Relaxed structures: YZn2Ga2

One point defect at a time was put into YZn2Ga2: Ga-on-Zn antisite (4-fold site); Ga vacancy (4-fold site). The perfect cell has 30 atoms. Its lattice was held, and the atoms relaxed.

YZn2Ga2 (P4/nmm), relaxed in r2SCAN+D3(BJ)-ATM:
{"group": "P4/nmm", "origin": 2, "cell": {"a": 4.069, "c": 10.677}, "sites": [["Ga", "2b", 0.25, 0.75, 0.5], ["Ga", "2c", 0.25, 0.25, 0.138], ["Y", "2c", 0.25, 0.25, 0.7507], ["Zn", "2a", 0.25, 0.75, 0], ["Zn", "2c", 0.25, 0.25, 0.3601]]}

A neutral Ga-on-Zn antisite (4-fold site) in YZn2Ga2 (P4/nmm), 30-atom cell, relaxed in r2SCAN:
{"group": "C222", "cell": {"a": 5.779, "b": 17.336, "c": 10.722}, "sites": [["Ga", "2a", 0, 0, 0], ["Ga", "2c", 0, 0.5, 0.5], ["Ga", "2d", 0, 0, 0.5], ["Ga", "4h", 0, 0.1664, 0.5], ["Ga", "4h", 0, 0.3338, 0.5], ["Ga", "4k", 0.25, 0.25, 0.8602], ["Ga", "8l", 0.2473, 0.4152, 0.1388], ["Y", "4k", 0.25, 0.25, 0.2498], ["Y", "8l", 0.2497, 0.4166, 0.75], ["Zn", "2b", 0, 0.5, 0], ["Zn", "4g", 0, 0.1686, 0], ["Zn", "4g", 0, 0.3326, 0], ["Zn", "4k", 0.25, 0.25, 0.6386], ["Zn", "8l", 0.2492, 0.0829, 0.3606]]}

A neutral Ga-on-Zn antisite (4-fold site) in YZn2Ga2 (P4/nmm), 30-atom cell, relaxed in PBEsol:
{"group": "C222", "cell": {"a": 5.74, "b": 17.219, "c": 10.638}, "sites": [["Ga", "2a", 0, 0, 0], ["Ga", "2c", 0, 0.5, 0.5], ["Ga", "2d", 0, 0, 0.5], ["Ga", "4h", 0, 0.1664, 0.5], ["Ga", "4h", 0, 0.3338, 0.5], ["Ga", "4k", 0.25, 0.25, 0.8602], ["Ga", "8l", 0.2468, 0.415, 0.1389], ["Y", "4k", 0.25, 0.25, 0.2498], ["Y", "8l", 0.2499, 0.0833, 0.7504], ["Zn", "2b", 0, 0.5, 0], ["Zn", "4g", 0, 0.1684, 0], ["Zn", "4g", 0, 0.3324, 0], ["Zn", "4k", 0.25, 0.25, 0.6388], ["Zn", "8l", 0.2493, 0.0829, 0.3605]]}

A neutral Ga-on-Zn antisite (4-fold site) in YZn2Ga2 (P4/nmm), 30-atom cell, relaxed in r2SCAN+D3(BJ)-ATM:
{"group": "C222", "cell": {"a": 5.755, "b": 17.264, "c": 10.677}, "sites": [["Ga", "2a", 0, 0, 0], ["Ga", "2c", 0, 0.5, 0.5], ["Ga", "2d", 0, 0, 0.5], ["Ga", "4h", 0, 0.1665, 0.5], ["Ga", "4h", 0, 0.3338, 0.5], ["Ga", "4k", 0.25, 0.25, 0.8603], ["Ga", "8l", 0.2473, 0.4152, 0.1388], ["Y", "4k", 0.25, 0.25, 0.2498], ["Y", "8l", 0.2498, 0.4167, 0.7501], ["Zn", "2b", 0, 0.5, 0], ["Zn", "4g", 0, 0.1686, 0], ["Zn", "4g", 0, 0.3326, 0], ["Zn", "4k", 0.25, 0.25, 0.6386], ["Zn", "8l", 0.2492, 0.0829, 0.3606]]}

A neutral Ga vacancy (4-fold site) in YZn2Ga2 (P4/nmm), 30-atom cell, relaxed in r2SCAN:
{"group": "C222", "cell": {"a": 5.779, "b": 17.336, "c": 10.722}, "sites": [["Ga", "2c", 0, 0.5, 0.5], ["Ga", "4h", 0, 0.1661, 0.5], ["Ga", "4h", 0, 0.3355, 0.5], ["Ga", "4k", 0.25, 0.25, 0.8639], ["Ga", "8l", 0.2462, 0.0822, 0.1444], ["Y", "4k", 0.25, 0.25, 0.2526], ["Y", "8l", 0.2413, 0.4145, 0.7511], ["Zn", "2a", 0, 0, 0], ["Zn", "2b", 0, 0.5, 0], ["Zn", "4g", 0, 0.1641, 0], ["Zn", "4g", 0, 0.3352, 0], ["Zn", "4k", 0.25, 0.25, 0.6383], ["Zn", "8l", 0.2235, 0.0746, 0.3727]]}

A neutral Ga vacancy (4-fold site) in YZn2Ga2 (P4/nmm), 30-atom cell, relaxed in PBEsol:
{"group": "C222", "cell": {"a": 5.74, "b": 17.219, "c": 10.638}, "sites": [["Ga", "2c", 0, 0.5, 0.5], ["Ga", "4h", 0, 0.1694, 0.5], ["Ga", "4h", 0, 0.3386, 0.5], ["Ga", "4k", 0.25, 0.25, 0.8667], ["Ga", "8l", 0.2444, 0.0817, 0.1491], ["Y", "4k", 0.25, 0.25, 0.2514], ["Y", "8l", 0.2355, 0.4134, 0.7534], ["Zn", "2a", 0, 0, 0], ["Zn", "2b", 0, 0.5, 0], ["Zn", "4g", 0, 0.1623, 0], ["Zn", "4g", 0, 0.3372, 0], ["Zn", "4k", 0.25, 0.25, 0.64], ["Zn", "8l", 0.1901, 0.0645, 0.381]]}

A neutral Ga vacancy (4-fold site) in YZn2Ga2 (P4/nmm), 30-atom cell, relaxed in r2SCAN+D3(BJ)-ATM:
{"group": "C222", "cell": {"a": 5.755, "b": 17.264, "c": 10.677}, "sites": [["Ga", "2c", 0, 0.5, 0.5], ["Ga", "4h", 0, 0.1665, 0.5], ["Ga", "4h", 0, 0.3357, 0.5], ["Ga", "4k", 0.25, 0.25, 0.8641], ["Ga", "8l", 0.246, 0.0821, 0.1448], ["Y", "4k", 0.25, 0.25, 0.2526], ["Y", "8l", 0.2407, 0.4145, 0.7511], ["Zn", "2a", 0, 0, 0], ["Zn", "2b", 0, 0.5, 0], ["Zn", "4g", 0, 0.164, 0], ["Zn", "4g", 0, 0.3354, 0], ["Zn", "4k", 0.25, 0.25, 0.6386], ["Zn", "8l", 0.2208, 0.0739, 0.3734]]}
